Relaxed structures: KRbNaHoF6

The Na and Ho atoms of KRbNaHoF6 were arranged in different patterns on the sites that they share. All patterns used one cell of 20 atoms with 4 of these sites, and the atoms and the lattice relaxed.

KRbNaHoF6 (F-43m), spin-polarized, relaxed in PBEsol:
{"group": "F-43m", "cell": {"a": 8.795}, "sites": [["F", "24f", 0, 0, 0.2555], ["Ho", "4b", 0, 0, 0.5], ["K", "4d", 0.25, 0.25, 0.75], ["Na", "4a", 0, 0, 0], ["Rb", "4c", 0.25, 0.25, 0.25]]}
